Relaxed structures: ScInGaN3

Biaxial strain was applied to ScInGaN3 in the (10-10) plane. Positive strain is tensile. The atoms and the rest of the lattice relaxed, so that the only stress is the imposed one.

ScInGaN3 (P3m1), -0.8% biaxial strain in the (10-10) plane, relaxed in PBEsol (VASP):
{"group": "Cm", "cell": {"a": 5.521, "b": 3.142, "c": 7.575, "beta": 90.35}, "sites": [["Ga", "2a", 0.1652, 0.5, 0.6611], ["In", "2a", 0.4993, 0.5, 0.9979], ["N", "2a", 0.0032, 0, 0.507], ["N", "2a", 0.1674, 0.5, 0.178], ["N", "2a", 0.3295, 0, 0.8134], ["Sc", "2a", 0.3354, 0, 0.3426]]}

ScInGaN3 (P3m1), -1.6% biaxial strain in the (10-10) plane, relaxed in PBEsol (VASP):
{"group": "Cm", "cell": {"a": 5.556, "b": 3.117, "c": 7.514, "beta": 90.66}, "sites": [["Ga", "2a", 0.1639, 0.5, 0.6611], ["In", "2a", 0.4985, 0.5, 0.998], ["N", "2a", 0.0062, 0, 0.5069], ["N", "2a", 0.1681, 0.5, 0.178], ["N", "2a", 0.3261, 0, 0.8134], ["Sc", "2a", 0.3372, 0, 0.3427]]}

ScInGaN3 (P3m1), -2.4% biaxial strain in the (10-10) plane, relaxed in PBEsol (VASP):
{"group": "Cm", "cell": {"a": 5.591, "b": 3.091, "c": 7.453, "beta": 90.88}, "sites": [["Ga", "2a", 0.1622, 0.5, 0.6613], ["In", "2a", 0.498, 0.5, 0.998], ["N", "2a", 0.0087, 0, 0.5067], ["N", "2a", 0.1688, 0.5, 0.1778], ["N", "2a", 0.3238, 0, 0.8133], ["Sc", "2a", 0.3385, 0, 0.3428]]}

ScInGaN3 (P3m1), -2.4% biaxial strain in the (10-10) plane, other dimensions held, relaxed in PBEsol (VASP):
{"group": "Cm", "cell": {"a": 5.486, "b": 3.091, "c": 7.453, "beta": 90.0}, "sites": [["Ga", "2a", 0.1653, 0.5, 0.3392], ["In", "2a", 0.4989, 0.5, 0.0023], ["N", "2a", 0.0035, 0, 0.4924], ["N", "2a", 0.1679, 0.5, 0.8219], ["N", "2a", 0.3284, 0, 0.1869], ["Sc", "2a", 0.3359, 0, 0.6572]]}
